Computed properties of TiNbMoN3 (Cm)

This crystal was built from TiNbWN3 (Cm; itself made from NbN by substitution) by replacing W by Mo.

Structure relaxed by PBEsol in a DFT program.

Computing times, on virtual CPUs of a shared AMD EPYC server
Method | k-points | One run
PBEsol | 15×15×7 | 2.2 min on 1 CPU
r2SCAN | 15×15×7 | 2.6 min on 1 CPU
One run is the wall time to compute the 6-atom cell from scratch, at fixed geometry with those k-points, plus any analysis of its bands, orbitals and charges, which differs between methods.

The plasma energy is the unscreened one, from the bands' slopes on the Fermi surface, which was sampled on a fine grid of its own, and not on the k-mesh. It is not the plasmon's energy, which is shifted by transitions between bands. Among metals that have been measured, Drude fits to optical data mostly come within 10% of such values for simple and noble metals. They are up to about 40% lower for transition metals and their compounds, and lower still for strongly correlated ones. The mean over directions is a root mean square. The product ρλ of resistivity and mean free path follows from the Fermi surface alone, which was sampled on a fine grid of its own, and not on the k-mesh. It assumes one mean free path λ for all electrons, and gives neither ρ nor λ by itself. The smaller it is, the less resistivity a thin film's or wire's surfaces add. As a guide to real films it is rough: among metals that have been measured, fits to resistivity against thickness match it for some, and are larger for most, at times tenfold. The mean over directions is a harmonic one.

Method | Formation energy (eV/atom) | Volume per atom (Å³) | Drude plasma energy (mean over directions), in eV | Resistivity times mean free path, ρλ (mean over directions), in 10⁻¹⁶ Ω m²
PBEsol | −1.275 | 9.96 | 1.76 | 45.1

It has no band gap in PBEsol, and the states at the Fermi level are mainly Ti d, Nb d and Mo d.

At 0 K, PBEsol finds no imaginary vibration in a supercell of 300 atoms.

The crystal is monoclinic (Cm). Its primitive cell in fractional coordinates:
a, b, c = 4.004, 4.004, 5.696 Å; α, β, γ = 101.56°, 101.56°, 42.08°
N 0.8893 0.8893 0.2222
N 0.2245 0.2245 0.5594
N 0.5526 0.5526 0.8852
Ti 0.2784 0.2784 0.9408
Nb 0.6099 0.6099 0.2767
Mo 0.9454 0.9454 0.6157